Sc6ZnGeN8 (P-42m)

The starting structure is that of GaAl3N4 (P-43m), with Ga replaced by equal parts of Zn and Ge and Al replaced by Sc in one ordered arrangement.

How was it computed?
Structure relaxed by r2SCAN in our DFT code. Also run on that structure: G0W0@HSE06 (VASP).

Computing times, on virtual CPUs of a shared AMD EPYC server
Method | k-points | One run
r2SCAN (our DFT code) | 6×6×3 | 69 s on 1 CPU
r2SCAN+D3(BJ) (our DFT code) | 6×6×3 | 42 s on 1 CPU
Hartree-Fock (VASP) | 3×3×2 | not given
HSE06 (our DFT code) | 3×3×2 | 64 s on 1 CPU
G0W0@HSE06 (VASP) | 3×3×1 | not given
evGW0@PBEsol (VASP) | 3×3×1 | not given
One run is the wall time to compute the 16-atom cell from scratch, at fixed geometry with those k-points, plus any analysis of its bands, orbitals and charges, which differs between methods.

The G0W0@HSE06 gap is rough, as its basis and k-mesh aren't fully converged. For the thermal conductivity, force constants were fitted to randomly displaced supercells, with k-meshes of their own, for the phonons' Boltzmann equation with three-phonon, four-phonon and isotope scattering. The crystal is perfect, ordered and at its 0 K volume, and conduction and scattering by electrons are left out. With r2SCAN or PBEsol, half of about 90 measured crystals came within a fifth and nine in ten within a factor of 2, not counting the softest and most anharmonic, for which no value is given. A learned potential lacks long-range dipole forces, and is typically 10 to 25% from DFT.

Where are the atoms?
data_Sc6ZnGeN8
_symmetry_space_group_name_H-M 'P-42m'
_symmetry_Int_Tables_number 111
_cell_length_a 4.805
_cell_length_b 4.805
_cell_length_c 9.502
_cell_angle_alpha 90
_cell_angle_beta 90
_cell_angle_gamma 90
loop_
_atom_site_label
_atom_site_fract_x
_atom_site_fract_y
_atom_site_fract_z
N1 0.2528 0.7472 0.1301
N2 0.2321 0.2321 0.3881
Sc1 0 0.5 0.2494
Sc2 0.5 0.5 0.5
Sc3 0.5 0.5 0
Zn1 0 0 0
Ge1 0 0 0.5

What does the calculation predict?
Property | Method and value
Band gap (eV) | r2SCAN gives 2.19, G0W0@HSE06 gives 3.13
Formation energy (eV/atom) | r2SCAN gives −1.400
Volume per atom (Å³) | r2SCAN gives 13.71
Mean lattice thermal conductivity at 300 K (W/(m K)) | r2SCAN gives 15.7

In r2SCAN the valence edge is mainly N p. The self-consistent evGW0@PBEsol in the program VASP gives a band gap of 2.93 eV. Hartree-Fock typically makes a semiconductor's gap 5.9 eV too wide. Hartree-Fock in the program VASP disagrees on the band gap, giving 9.81 eV.

What is known of its stability?
At 0 K, r2SCAN finds no imaginary vibration at the zone centre.